Relaxed structures: Ag3In2Sn3

In Ag3In2Sn3, every Ag atom was replaced by Ni, Cu or Pd. Each began in the structure of Ag3In2Sn3, and the atoms and the lattice relaxed within its symmetry.

Ag3In2Sn3 (R-3m), unstable to distortion according to a learned potential, relaxed in PBEsol (GPAW) (doubtful: the k-mesh, or the interpolation on it, may be too coarse):
{"group": "R-3m", "cell": {"a": 6.828, "c": 13.226}, "sites": [["Ag", "9e", 0, 0.5, 0], ["In", "3a", 0, 0, 0], ["In", "3b", 0, 0, 0.5], ["Sn", "9d", 0, 0.5, 0.5]]}

Ag3In2Sn3 (R-3m), unstable to distortion according to a learned potential, relaxed in LDA (our DFT code) (doubtful: the k-mesh, or the interpolation on it, may be too coarse):
{"group": "R-3m", "cell": {"a": 6.785, "c": 12.99}, "sites": [["Ag", "9e", 0, 0.5, 0], ["In", "3a", 0, 0, 0], ["In", "3b", 0, 0, 0.5], ["Sn", "9d", 0, 0.5, 0.5]]}

Ag3In2Sn3 (R-3m), unstable to distortion according to a learned potential, relaxed in r2SCAN+rVV10 (our DFT code) (doubtful: the k-mesh, or the interpolation on it, may be too coarse):
{"group": "R-3m", "cell": {"a": 6.886, "c": 13.239}, "sites": [["Ag", "9e", 0, 0.5, 0], ["In", "3a", 0, 0, 0], ["In", "3b", 0, 0, 0.5], ["Sn", "9d", 0, 0.5, 0.5]]}

Ag3In2Sn3 (R-3m), unstable to distortion according to a learned potential, relaxed in HSE06 (our DFT code) (doubtful: it relaxed to a cell whose proportions differ from the given one's by over 8%):
{"group": "R-3m", "cell": {"a": 6.764, "c": 13.966}, "sites": [["Ag", "9e", 0, 0.5, 0], ["In", "3a", 0, 0, 0], ["In", "3b", 0, 0, 0.5], ["Sn", "9d", 0, 0.5, 0.5]]}

Ag3In2Sn3 (R-3m), unstable to distortion according to a learned potential, relaxed in HISS (our DFT code) (doubtful: it relaxed to a cell whose proportions differ from the given one's by over 8%):
{"group": "R-3m", "cell": {"a": 6.737, "c": 13.945}, "sites": [["Ag", "9e", 0, 0.5, 0], ["In", "3a", 0, 0, 0], ["In", "3b", 0, 0, 0.5], ["Sn", "9d", 0, 0.5, 0.5]]}

Ag3In2Sn3 (R-3m), unstable to distortion according to a learned potential, relaxed in WC (SIESTA) (doubtful: the k-mesh, or the interpolation on it, may be too coarse):
{"group": "R-3m", "cell": {"a": 6.847, "c": 13.428}, "sites": [["Ag", "9e", 0, 0.5, 0], ["In", "3a", 0, 0, 0], ["In", "3b", 0, 0, 0.5], ["Sn", "9d", 0, 0.5, 0.5]]}

Ni3In2Sn3 (R-3m), unstable to distortion according to a learned potential, relaxed in PBEsol (GPAW) (doubtful: the k-mesh, or the interpolation on it, may be too coarse):
{"group": "R-3m", "cell": {"a": 6.438, "c": 12.351}, "sites": [["In", "3a", 0, 0, 0], ["In", "3b", 0, 0, 0.5], ["Ni", "9e", 0, 0.5, 0], ["Sn", "9d", 0, 0.5, 0.5]]}

Ni3In2Sn3 (R-3m), unstable to distortion according to a learned potential, relaxed in LDA (our DFT code) (doubtful: the k-mesh, or the interpolation on it, may be too coarse):
{"group": "R-3m", "cell": {"a": 6.404, "c": 12.157}, "sites": [["In", "3a", 0, 0, 0], ["In", "3b", 0, 0, 0.5], ["Ni", "9e", 0, 0.5, 0], ["Sn", "9d", 0, 0.5, 0.5]]}

Ni3In2Sn3 (R-3m), unstable to distortion according to a learned potential, relaxed in r2SCAN+rVV10 (our DFT code) (doubtful: the k-mesh, or the interpolation on it, may be too coarse):
{"group": "R-3m", "cell": {"a": 6.486, "c": 12.327}, "sites": [["In", "3a", 0, 0, 0], ["In", "3b", 0, 0, 0.5], ["Ni", "9e", 0, 0.5, 0], ["Sn", "9d", 0, 0.5, 0.5]]}

Ni3In2Sn3 (R-3m), unstable to distortion according to a learned potential, relaxed in HSE06 (our DFT code) (doubtful: the k-mesh, or the interpolation on it, may be too coarse):
{"group": "R-3m", "cell": {"a": 6.57, "c": 12.249}, "sites": [["In", "3a", 0, 0, 0], ["In", "3b", 0, 0, 0.5], ["Ni", "9e", 0, 0.5, 0], ["Sn", "9d", 0, 0.5, 0.5]]}

Ni3In2Sn3 (R-3m), unstable to distortion according to a learned potential, relaxed in HISS (our DFT code) (doubtful: the k-mesh, or the interpolation on it, may be too coarse):
{"group": "R-3m", "cell": {"a": 6.526, "c": 12.213}, "sites": [["In", "3a", 0, 0, 0], ["In", "3b", 0, 0, 0.5], ["Ni", "9e", 0, 0.5, 0], ["Sn", "9d", 0, 0.5, 0.5]]}

Ni3In2Sn3 (R-3m), unstable to distortion according to a learned potential, relaxed in WC (SIESTA) (doubtful: the k-mesh, or the interpolation on it, may be too coarse):
{"group": "R-3m", "cell": {"a": 6.457, "c": 12.497}, "sites": [["In", "3a", 0, 0, 0], ["In", "3b", 0, 0, 0.5], ["Ni", "9e", 0, 0.5, 0], ["Sn", "9d", 0, 0.5, 0.5]]}

Cu3In2Sn3 (R-3m), unstable to distortion according to a learned potential, relaxed in PBEsol (GPAW):
{"group": "R-3m", "cell": {"a": 6.688, "c": 12.48}, "sites": [["Cu", "9e", 0, 0.5, 0], ["In", "3a", 0, 0, 0], ["In", "3b", 0, 0, 0.5], ["Sn", "9d", 0, 0.5, 0.5]]}

Cu3In2Sn3 (R-3m), unstable to distortion according to a learned potential, relaxed in LDA (our DFT code):
{"group": "R-3m", "cell": {"a": 6.652, "c": 12.235}, "sites": [["Cu", "9e", 0, 0.5, 0], ["In", "3a", 0, 0, 0], ["In", "3b", 0, 0, 0.5], ["Sn", "9d", 0, 0.5, 0.5]]}

Cu3In2Sn3 (R-3m), unstable to distortion according to a learned potential, relaxed in r2SCAN+rVV10 (our DFT code):
{"group": "R-3m", "cell": {"a": 6.741, "c": 12.426}, "sites": [["Cu", "9e", 0, 0.5, 0], ["In", "3a", 0, 0, 0], ["In", "3b", 0, 0, 0.5], ["Sn", "9d", 0, 0.5, 0.5]]}

Cu3In2Sn3 (R-3m), unstable to distortion according to a learned potential, relaxed in HSE06 (our DFT code) (doubtful: it relaxed to a cell whose proportions differ from the given one's by over 8%):
{"group": "R-3m", "cell": {"a": 6.616, "c": 13.217}, "sites": [["Cu", "9e", 0, 0.5, 0], ["In", "3a", 0, 0, 0], ["In", "3b", 0, 0, 0.5], ["Sn", "9d", 0, 0.5, 0.5]]}

Cu3In2Sn3 (R-3m), unstable to distortion according to a learned potential, relaxed in HISS (our DFT code) (doubtful: it relaxed to a cell whose proportions differ from the given one's by over 8%):
{"group": "R-3m", "cell": {"a": 6.585, "c": 13.201}, "sites": [["Cu", "9e", 0, 0.5, 0], ["In", "3a", 0, 0, 0], ["In", "3b", 0, 0, 0.5], ["Sn", "9d", 0, 0.5, 0.5]]}

Cu3In2Sn3 (R-3m), unstable to distortion according to a learned potential, relaxed in WC (SIESTA):
{"group": "R-3m", "cell": {"a": 6.704, "c": 12.637}, "sites": [["Cu", "9e", 0, 0.5, 0], ["In", "3a", 0, 0, 0], ["In", "3b", 0, 0, 0.5], ["Sn", "9d", 0, 0.5, 0.5]]}

Pd3In2Sn3 (R-3m), unstable to distortion according to a learned potential, relaxed in LDA (our DFT code):
{"group": "R-3m", "cell": {"a": 6.511, "c": 12.668}, "sites": [["In", "3a", 0, 0, 0], ["In", "3b", 0, 0, 0.5], ["Pd", "9e", 0, 0.5, 0], ["Sn", "9d", 0, 0.5, 0.5]]}

Pd3In2Sn3 (R-3m), unstable to distortion according to a learned potential, relaxed in r2SCAN+rVV10 (our DFT code):
{"group": "R-3m", "cell": {"a": 6.599, "c": 12.836}, "sites": [["In", "3a", 0, 0, 0], ["In", "3b", 0, 0, 0.5], ["Pd", "9e", 0, 0.5, 0], ["Sn", "9d", 0, 0.5, 0.5]]}

Pd3In2Sn3 (R-3m), unstable to distortion according to a learned potential, relaxed in HSE06 (our DFT code):
{"group": "R-3m", "cell": {"a": 6.662, "c": 12.847}, "sites": [["In", "3a", 0, 0, 0], ["In", "3b", 0, 0, 0.5], ["Pd", "9e", 0, 0.5, 0], ["Sn", "9d", 0, 0.5, 0.5]]}

Pd3In2Sn3 (R-3m), unstable to distortion according to a learned potential, relaxed in HISS (our DFT code):
{"group": "R-3m", "cell": {"a": 6.63, "c": 12.834}, "sites": [["In", "3a", 0, 0, 0], ["In", "3b", 0, 0, 0.5], ["Pd", "9e", 0, 0.5, 0], ["Sn", "9d", 0, 0.5, 0.5]]}

Pd3In2Sn3 (R-3m), unstable to distortion according to a learned potential, relaxed in WC (SIESTA):
{"group": "R-3m", "cell": {"a": 6.583, "c": 12.984}, "sites": [["In", "3a", 0, 0, 0], ["In", "3b", 0, 0, 0.5], ["Pd", "9e", 0, 0.5, 0], ["Sn", "9d", 0, 0.5, 0.5]]}

Cu3In2Sn3 (R-3m), held on the lattice of Ag3In2Sn3, relaxed in r2SCAN (our DFT code) (doubtful: the k-mesh, or the interpolation on it, may be too coarse):
{"group": "R-3m", "cell": {"a": 6.951, "c": 13.279}, "sites": [["Cu", "9e", 0, 0.5, 0], ["In", "3a", 0, 0, 0], ["In", "3b", 0, 0, 0.5], ["Sn", "9d", 0, 0.5, 0.5]]}

Cu3In2Sn3 (R-3m), held on the lattice of Ag3In2Sn3, relaxed in PBEsol (GPAW) (doubtful: the k-mesh, or the interpolation on it, may be too coarse):
{"group": "R-3m", "cell": {"a": 6.828, "c": 13.226}, "sites": [["Cu", "9e", 0, 0.5, 0], ["In", "3a", 0, 0, 0], ["In", "3b", 0, 0, 0.5], ["Sn", "9d", 0, 0.5, 0.5]]}

Cu3In2Sn3 (R-3m), held on the lattice of Ag3In2Sn3, relaxed in LDA (our DFT code) (doubtful: the k-mesh, or the interpolation on it, may be too coarse):
{"group": "R-3m", "cell": {"a": 6.785, "c": 12.99}, "sites": [["Cu", "9e", 0, 0.5, 0], ["In", "3a", 0, 0, 0], ["In", "3b", 0, 0, 0.5], ["Sn", "9d", 0, 0.5, 0.5]]}

Cu3In2Sn3 (R-3m), held on the lattice of Ag3In2Sn3, relaxed in r2SCAN+rVV10 (our DFT code) (doubtful: the k-mesh, or the interpolation on it, may be too coarse):
{"group": "R-3m", "cell": {"a": 6.886, "c": 13.238}, "sites": [["Cu", "9e", 0, 0.5, 0], ["In", "3a", 0, 0, 0], ["In", "3b", 0, 0, 0.5], ["Sn", "9d", 0, 0.5, 0.5]]}

Cu3In2Sn3 (R-3m), held on the lattice of Ag3In2Sn3, relaxed in HSE06 (our DFT code) (doubtful: it relaxed to a cell whose proportions differ from the given one's by over 8%):
{"group": "R-3m", "cell": {"a": 6.764, "c": 13.966}, "sites": [["Cu", "9e", 0, 0.5, 0], ["In", "3a", 0, 0, 0], ["In", "3b", 0, 0, 0.5], ["Sn", "9d", 0, 0.5, 0.5]]}

Cu3In2Sn3 (R-3m), held on the lattice of Ag3In2Sn3, relaxed in HISS (our DFT code) (doubtful: it relaxed to a cell whose proportions differ from the given one's by over 8%):
{"group": "R-3m", "cell": {"a": 6.737, "c": 13.945}, "sites": [["Cu", "9e", 0, 0.5, 0], ["In", "3a", 0, 0, 0], ["In", "3b", 0, 0, 0.5], ["Sn", "9d", 0, 0.5, 0.5]]}

Cu3In2Sn3 (R-3m), held on the lattice of Ag3In2Sn3, relaxed in WC (SIESTA) (doubtful: the k-mesh, or the interpolation on it, may be too coarse):
{"group": "R-3m", "cell": {"a": 6.847, "c": 13.428}, "sites": [["Cu", "9e", 0, 0.5, 0], ["In", "3a", 0, 0, 0], ["In", "3b", 0, 0, 0.5], ["Sn", "9d", 0, 0.5, 0.5]]}
